Relaxed structures: LaYAl2O6

Biaxial strain was applied to LaYAl2O6 in the (0001) plane. Positive strain is tensile. The atoms and the rest of the lattice relaxed, so that the only stress is the imposed one.

LaYAl2O6 (R32), -2.4% biaxial strain in the (0001) plane, relaxed in PBEsol (VASP):
{"group": "R32", "cell": {"a": 5.182, "c": 13.017}, "sites": [["Al", "6c", 0, 0, 0.25], ["La", "3a", 0, 0, 0], ["O", "9d", 0, 0.4577, 0], ["O", "9e", 0, 0.5659, 0.5], ["Y", "3b", 0, 0, 0.5]]}

LaYAl2O6 (R32), -1.2% biaxial strain in the (0001) plane, relaxed in PBEsol (VASP):
{"group": "R32", "cell": {"a": 5.246, "c": 12.932}, "sites": [["Al", "6c", 0, 0, 0.2501], ["La", "3a", 0, 0, 0], ["O", "9d", 0, 0.454, 0], ["O", "9e", 0, 0.5688, 0.5], ["Y", "3b", 0, 0, 0.5]]}

LaYAl2O6 (R32), +1.2% biaxial strain in the (0001) plane, relaxed in PBEsol (VASP):
{"group": "R32", "cell": {"a": 5.373, "c": 12.777}, "sites": [["Al", "6c", 0, 0, 0.2503], ["La", "3a", 0, 0, 0], ["O", "9d", 0, 0.4473, 0], ["O", "9e", 0, 0.574, 0.5], ["Y", "3b", 0, 0, 0.5]]}

LaYAl2O6 (R32), +2.4% biaxial strain in the (0001) plane, relaxed in PBEsol (VASP):
{"group": "R32", "cell": {"a": 5.437, "c": 12.706}, "sites": [["Al", "6c", 0, 0, 0.2504], ["La", "3a", 0, 0, 0], ["O", "9d", 0, 0.4443, 0], ["O", "9e", 0, 0.5761, 0.5], ["Y", "3b", 0, 0, 0.5]]}

LaYAl2O6 (R32), +2.4% biaxial strain in the (0001) plane, other dimensions held, relaxed in PBEsol (VASP):
{"group": "R32", "cell": {"a": 5.437, "c": 12.852}, "sites": [["Al", "6c", 0, 0, 0.2504], ["La", "3a", 0, 0, 0], ["O", "9d", 0, 0.4445, 0], ["O", "9e", 0, 0.5764, 0.5], ["Y", "3b", 0, 0, 0.5]]}
